Relaxed structures: ZrTa4C5

In ZrTa4C5, one Ta atom in 20 (site 2 of 2) was replaced by Ti or W. All runs used one cell of 50 atoms, in which the atoms and the lattice relaxed.

Ti substituting for Ta (site 2 of 2) in ZrTa4C5 (I4/mmm), 1 in 20, relaxed in r2SCAN:
{"group": "I4", "cell": {"a": 7.125, "c": 22.488}, "sites": [["C", "2a", 0, 0, 0.0003], ["C", "2a", 0, 0, 0.1972], ["C", "2a", 0, 0, 0.4033], ["C", "2a", 0, 0, 0.5989], ["C", "2a", 0, 0, 0.8003], ["C", "8c", 0.0992, 0.2993, 0.0996], ["C", "8c", 0.0993, 0.2993, 0.9028], ["C", "8c", 0.0997, 0.2997, 0.5002], ["C", "8c", 0.1, 0.3, 0.6973], ["C", "8c", 0.1, 0.2999, 0.3], ["Ta", "2a", 0, 0, 0.0993], ["Ta", "2a", 0, 0, 0.6992], ["Ta", "2a", 0, 0, 0.9012], ["Ta", "8c", 0.0974, 0.2972, 0.5987], ["Ta", "8c", 0.0982, 0.2978, 0.4018], ["Ta", "8c", 0.1002, 0.3003, 0.1987], ["Ta", "8c", 0.1063, 0.3022, 0.0006], ["Ti", "2a", 0, 0, 0.5006], ["Zr", "2a", 0, 0, 0.2997], ["Zr", "8c", 0.1, 0.3002, 0.8002]]}

Ti substituting for Ta (site 2 of 2) in ZrTa4C5 (I4/mmm), 1 in 20, relaxed in PBEsol:
{"group": "I4", "cell": {"a": 7.082, "c": 22.358}, "sites": [["C", "2a", 0, 0, 0.0002], ["C", "2a", 0, 0, 0.1976], ["C", "2a", 0, 0, 0.4033], ["C", "2a", 0, 0, 0.5988], ["C", "2a", 0, 0, 0.8002], ["C", "8c", 0.0994, 0.2996, 0.0996], ["C", "8c", 0.0994, 0.2995, 0.9025], ["C", "8c", 0.0995, 0.299, 0.5002], ["C", "8c", 0.1, 0.3, 0.6976], ["C", "8c", 0.1, 0.2998, 0.3], ["Ta", "2a", 0, 0, 0.0993], ["Ta", "2a", 0, 0, 0.6992], ["Ta", "2a", 0, 0, 0.9009], ["Ta", "8c", 0.0982, 0.2978, 0.5988], ["Ta", "8c", 0.0987, 0.2982, 0.4015], ["Ta", "8c", 0.1001, 0.3003, 0.199], ["Ta", "8c", 0.1045, 0.3016, 0.0006], ["Ti", "2a", 0, 0, 0.5005], ["Zr", "2a", 0, 0, 0.2999], ["Zr", "8c", 0.1, 0.3002, 0.8002]]}

W substituting for Ta (site 2 of 2) in ZrTa4C5 (I4/mmm), 1 in 20, relaxed in r2SCAN:
{"group": "I4", "cell": {"a": 7.124, "c": 22.503}, "sites": [["C", "2a", 0, 0, 0.0003], ["C", "2a", 0, 0, 0.1974], ["C", "2a", 0, 0, 0.4032], ["C", "2a", 0, 0, 0.5998], ["C", "2a", 0, 0, 0.7997], ["C", "8c", 0.0997, 0.2994, 0.0996], ["C", "8c", 0.1, 0.3001, 0.3002], ["C", "8c", 0.1002, 0.3007, 0.6972], ["C", "8c", 0.1005, 0.2997, 0.9028], ["C", "8c", 0.101, 0.3018, 0.5002], ["Ta", "2a", 0, 0, 0.0993], ["Ta", "2a", 0, 0, 0.6988], ["Ta", "2a", 0, 0, 0.9014], ["Ta", "8c", 0.097, 0.2974, 0.599], ["Ta", "8c", 0.0989, 0.2992, 0.4011], ["Ta", "8c", 0.1012, 0.3004, 0.1989], ["Ta", "8c", 0.109, 0.3029, 0.0006], ["W", "2a", 0, 0, 0.5015], ["Zr", "2a", 0, 0, 0.2999], ["Zr", "8c", 0.1003, 0.3001, 0.8]]}

W substituting for Ta (site 2 of 2) in ZrTa4C5 (I4/mmm), 1 in 20, relaxed in PBEsol:
{"group": "I4", "cell": {"a": 7.08, "c": 22.375}, "sites": [["C", "2a", 0, 0, 0.0003], ["C", "2a", 0, 0, 0.1978], ["C", "2a", 0, 0, 0.4031], ["C", "2a", 0, 0, 0.5995], ["C", "2a", 0, 0, 0.7997], ["C", "8c", 0.0999, 0.2998, 0.0997], ["C", "8c", 0.1, 0.3001, 0.3002], ["C", "8c", 0.1001, 0.3004, 0.6975], ["C", "8c", 0.1004, 0.3, 0.9025], ["C", "8c", 0.1006, 0.2996, 0.5002], ["Ta", "2a", 0, 0, 0.0995], ["Ta", "2a", 0, 0, 0.6991], ["Ta", "2a", 0, 0, 0.9009], ["Ta", "8c", 0.0985, 0.2986, 0.5991], ["Ta", "8c", 0.0995, 0.2996, 0.4009], ["Ta", "8c", 0.1008, 0.3004, 0.1992], ["Ta", "8c", 0.1036, 0.3014, 0.0006], ["W", "2a", 0, 0, 0.5011], ["Zr", "2a", 0, 0, 0.3001], ["Zr", "8c", 0.1003, 0.3001, 0.8]]}
